Relaxed structures: Ge2N2O

In Ge2N2O, one Ge atom in 12 was replaced by Na, Rh or Ta. All runs used one cell of 30 atoms, in which the atoms and the lattice relaxed.

Ge2N2O (Cm), relaxed in r2SCAN:
{"group": "Cm", "cell": {"a": 5.775, "b": 9.33, "c": 5.124, "beta": 90.0}, "sites": [["Ge", "4b", 0.1542, 0.1751, 0.0036], ["Ge", "4b", 0.3458, 0.3249, 0.5035], ["N", "4b", 0.1283, 0.2083, 0.6543], ["N", "4b", 0.3717, 0.2917, 0.1543], ["O", "2a", 0.2403, 0, 0.0853], ["O", "2a", 0.2596, 0.5, 0.5852]]}

Na substituting for Ge in Ge2N2O (Cm), 1 in 12, spin-polarized, relaxed in r2SCAN:
30
Lattice="-4.6332 2.8626 -5.0581 4.804 2.9012 -5.1912 0.0482 -5.7594 -5.1215" pbc="T T T"
Ge 1.893 -0.925 -12.797
Ge -1.358 -0.953 -12.731
O 0.27 -1.398 -12.278
Ge -1.404 0.861 -10.178
Ge 1.833 0.855 -10.238
Ge 3.254 -2.005 -10.127
O 0.216 1.49 -9.928
N 1.936 -0.811 -9.486
N -1.55 -0.844 -9.449
Ge 1.799 -0.89 -7.68
Ge -1.503 -0.928 -7.615
Ge -2.93 1.904 -7.589
Ge 3.245 1.971 -7.623
O 0.158 -1.386 -7.18
N -2.678 3.621 -7.025
N 2.796 -2.215 -6.882
N 2.114 0.722 -6.875
N 2.977 3.617 -6.855
N -2.519 -2.217 -6.819
N -1.808 0.688 -6.818
Na 0.521 -3.414 -6.241
Ge 1.762 0.825 -5.083
Ge -1.516 0.811 -5.02
O 0.122 1.311 -4.62
O -0.068 -4.32 -4.36
N 2.019 -0.855 -4.354
N -2.792 1.915 -4.308
N 2.846 2.076 -4.325
N -1.859 -0.824 -4.245
O 0.079 -1.481 -2.129

Na substituting for Ge in Ge2N2O (Cm), 1 in 12, spin-polarized, relaxed in PBEsol (doubtful: it relaxed to a cell whose proportions differ from the given one's by over 8%):
30
Lattice="-4.6775 2.7781 -5.0699 4.8276 2.9196 -5.1239 -0.0573 -5.7678 -5.1372" pbc="T T T"
Ge 1.783 -0.918 -12.824
Ge -1.506 -1.07 -12.727
O 0.166 -1.499 -12.376
Ge 3.006 -2.062 -10.154
Ge -1.407 0.77 -10.156
Ge 1.751 0.882 -10.226
O 0.154 1.59 -9.967
N -1.471 -0.914 -9.454
N 1.765 -0.814 -9.46
O 4.424 -1.456 -9.388
Ge -1.51 -1.002 -7.649
Ge 1.727 -0.933 -7.621
Ge -2.996 1.847 -7.58
Ge 3.226 1.933 -7.596
O 0.118 -1.454 -7.031
N -2.728 3.542 -6.954
N -2.62 -2.255 -6.87
N 2.776 -2.231 -6.853
N 2.07 0.697 -6.859
N -1.861 0.618 -6.837
N 2.931 3.59 -6.848
Na 0.672 -3.365 -5.827
Ge 1.711 0.775 -5.062
Ge -1.557 0.774 -5.049
O 0.074 1.271 -4.594
N -2.73 2.027 -4.381
N -1.906 -0.877 -4.284
N 1.98 -0.9 -4.344
N 2.778 2.045 -4.298
O 0.048 -1.499 -2.121

Rh substituting for Ge in Ge2N2O (Cm), 1 in 12, spin-polarized, relaxed in r2SCAN:
30
Lattice="-4.6578 2.9175 -5.0494 4.7609 2.8403 -5.188 0.1222 -5.7838 -5.134" pbc="T T T"
Ge -1.396 -0.903 -12.77
Ge 1.892 -0.926 -12.847
O 0.254 -1.373 -12.412
Ge 1.756 0.869 -10.264
Rh -3.117 -1.97 -10.23
Ge 3.132 -1.997 -10.225
Ge -1.517 0.872 -10.219
O 0.126 1.4 -9.859
N 1.963 -0.788 -9.502
N -1.795 -0.768 -9.44
Ge 1.746 -0.929 -7.699
Ge -2.92 1.967 -7.653
Ge 3.183 1.973 -7.683
Ge -1.517 -0.919 -7.643
O 0.123 -1.393 -7.207
N 2.84 -2.204 -6.958
N -1.859 0.703 -6.878
N 2.094 0.702 -6.928
N -2.473 3.541 -6.86
N 2.847 3.607 -6.904
N -2.596 -2.153 -6.848
Ge 1.733 0.847 -5.146
Ge -1.548 0.889 -5.096
O 0.103 1.349 -4.7
O -0.074 -4.181 -4.461
N 2.029 -0.802 -4.399
N 2.809 2.117 -4.377
N -1.902 -0.726 -4.287
N -2.684 2.118 -4.334
O 0.081 -1.308 -2.102

Rh substituting for Ge in Ge2N2O (Cm), 1 in 12, spin-polarized, relaxed in PBEsol (doubtful: it relaxed to a cell whose proportions differ from the given one's by over 8%):
30
Lattice="-4.6795 2.9339 -5.0633 4.7365 2.836 -5.171 0.1178 -5.809 -5.1393" pbc="T T T"
Ge 1.85 -0.951 -12.854
Ge -1.441 -0.915 -12.767
O 0.21 -1.417 -12.402
Ge 1.72 0.856 -10.262
Rh -3.155 -1.983 -10.22
Ge 3.104 -2.014 -10.231
Ge -1.551 0.88 -10.222
O 0.095 1.41 -9.834
N 1.93 -0.806 -9.501
N -1.85 -0.76 -9.45
Ge -1.537 -0.923 -7.658
Ge 1.722 -0.946 -7.691
Ge -2.951 1.971 -7.651
Ge 3.157 1.962 -7.68
O 0.097 -1.433 -7.199
N 2.84 -2.213 -6.956
N -2.625 -2.165 -6.871
N -1.865 0.707 -6.892
N 2.057 0.695 -6.925
N 2.817 3.603 -6.906
N -2.519 3.548 -6.837
Ge 1.717 0.85 -5.136
Ge -1.557 0.89 -5.106
O 0.089 1.373 -4.672
O -0.066 -4.145 -4.519
N 2.016 -0.801 -4.389
N -2.707 2.125 -4.363
N 2.806 2.121 -4.365
N -1.901 -0.736 -4.306
O 0.07 -1.358 -2.093

Ta substituting for Ge in Ge2N2O (Cm), 1 in 12, spin-polarized, relaxed in r2SCAN:
30
Lattice="-4.7684 2.9041 -5.1574 4.7048 2.8547 -5.1267 0.0137 -5.8414 -5.1886" pbc="T T T"
Ge -1.703 -0.967 -12.9
Ge 1.626 -1.002 -12.892
O -0.044 -1.41 -12.512
Ge 2.874 -2.072 -10.31
Ta -3.21 -1.939 -10.255
Ge 1.628 0.823 -10.292
Ge -1.617 0.885 -10.312
O 0.013 1.459 -10
N 1.784 -0.835 -9.505
N -1.903 -0.703 -9.444
Ge 1.636 -0.967 -7.683
Ge -1.616 -0.914 -7.658
Ge -3.082 1.945 -7.727
Ge 3.06 1.93 -7.694
O 0.004 -1.406 -7.189
N -2.723 -2.224 -6.961
N -2.776 3.579 -6.965
N 2.736 -2.244 -6.939
N -2.01 0.7 -6.893
N 2.007 0.653 -6.912
N 2.619 3.54 -6.907
Ge -1.632 0.839 -5.113
Ge 1.674 0.819 -5.123
O -0.224 -4.251 -4.917
O 0.028 1.294 -4.726
N -1.951 -0.817 -4.365
N 2.022 -0.812 -4.367
N 2.725 2.124 -4.351
N -2.694 2.122 -4.349
O 0.014 -1.364 -2.159

Ta substituting for Ge in Ge2N2O (Cm), 1 in 12, spin-polarized, relaxed in PBEsol (doubtful: it relaxed to a cell whose proportions differ from the given one's by over 8%):
30
Lattice="-4.7693 2.9128 -5.1695 4.7276 2.8792 -5.15 0.01 -5.8567 -5.1962" pbc="T T T"
Ge -1.685 -0.952 -12.943
Ge 1.639 -0.981 -12.92
O -0.029 -1.425 -12.532
Ge 2.896 -2.07 -10.34
Ta -3.185 -1.954 -10.291
Ge 1.643 0.846 -10.326
Ge -1.609 0.903 -10.345
O 0.023 1.484 -10.001
N 1.81 -0.82 -9.542
N -1.909 -0.701 -9.485
Ge -3.084 1.96 -7.754
Ge 1.645 -0.954 -7.714
Ge -1.615 -0.909 -7.683
Ge 3.081 1.952 -7.721
O 0.011 -1.422 -7.213
N -2.736 -2.217 -6.981
N 2.752 -2.235 -6.967
N -2.761 3.607 -6.978
N -2.001 0.715 -6.918
N 2.009 0.675 -6.944
N 2.659 3.578 -6.94
Ge -1.63 0.844 -5.127
Ge 1.671 0.834 -5.147
O -0.197 -4.325 -4.878
O 0.028 1.332 -4.717
N -1.948 -0.817 -4.377
N 2.013 -0.806 -4.391
N -2.712 2.145 -4.361
N 2.741 2.135 -4.377
O 0.015 -1.372 -2.137
